Relaxed structures: VAlO3

In VAlO3, every Al atom was replaced by Ga or In. Each began in the structure of VAlO3, and the atoms and the lattice relaxed within its symmetry.

VAlO3 (R-3), spin-polarized, relaxed in r2SCAN:
{"group": "R-3", "cell": {"a": 4.873, "c": 13.543}, "sites": [["Al", "6c", 0, 0, 0.1502], ["O", "18f", 0.0122, 0.3122, 0.7543], ["V", "6c", 0, 0, 0.3506]]}

VAlO3 (R-3), spin-polarized, relaxed in HSE06:
{"group": "R-3", "cell": {"a": 4.891, "c": 13.447}, "sites": [["Al", "6c", 0, 0, 0.1496], ["O", "18f", 0.0125, 0.7016, 0.7538], ["V", "6c", 0, 0, 0.3519]]}

VGaO3 (R-3), spin-polarized, relaxed in r2SCAN:
{"group": "R-3", "cell": {"a": 5.006, "c": 13.67}, "sites": [["Ga", "6c", 0, 0, 0.1441], ["O", "18f", 0.0023, 0.6958, 0.7513], ["V", "6c", 0, 0, 0.3495]]}

VGaO3 (R-3), spin-polarized, relaxed in HSE06:
{"group": "R-3", "cell": {"a": 5.018, "c": 13.6}, "sites": [["Ga", "6c", 0, 0, 0.1433], ["O", "18f", 0.0028, 0.697, 0.751], ["V", "6c", 0, 0, 0.35]]}

VInO3 (R-3), spin-polarized, relaxed in r2SCAN:
{"group": "R-3", "cell": {"a": 5.271, "c": 14.245}, "sites": [["In", "6c", 0, 0, 0.1382], ["O", "18f", 0.0191, 0.3093, 0.2543], ["V", "6c", 0, 0, 0.3479]]}

VInO3 (R-3), spin-polarized, relaxed in PBEsol:
{"group": "R-3", "cell": {"a": 5.225, "c": 14.35}, "sites": [["In", "6c", 0, 0, 0.1381], ["O", "18f", 0.0213, 0.3792, 0.9219], ["V", "6c", 0, 0, 0.3458]]}

VInO3 (R-3), spin-polarized, relaxed in HSE06:
{"group": "R-3", "cell": {"a": 5.268, "c": 14.203}, "sites": [["In", "6c", 0, 0, 0.1379], ["O", "18f", 0.0178, 0.7094, 0.2543], ["V", "6c", 0, 0, 0.3477]]}

VGaO3 (R-3), held on the lattice of VAlO3, spin-polarized, relaxed in r2SCAN:
{"group": "R-3", "cell": {"a": 4.873, "c": 13.544}, "sites": [["Ga", "6c", 0, 0, 0.1455], ["O", "18f", 0.0013, 0.3074, 0.7518], ["V", "6c", 0, 0, 0.3488]]}

VGaO3 (R-3), held on the lattice of VAlO3, spin-polarized, relaxed in PBEsol:
{"group": "R-3", "cell": {"a": 4.838, "c": 13.626}, "sites": [["Ga", "6c", 0, 0, 0.1459], ["O", "18f", 0.0015, 0.3086, 0.2484], ["V", "6c", 0, 0, 0.3469]]}

VGaO3 (R-3), held on the lattice of VAlO3, spin-polarized, relaxed in HSE06:
{"group": "R-3", "cell": {"a": 4.891, "c": 13.446}, "sites": [["Ga", "6c", 0, 0, 0.1446], ["O", "18f", 0.0019, 0.3062, 0.7514], ["V", "6c", 0, 0, 0.3497]]}
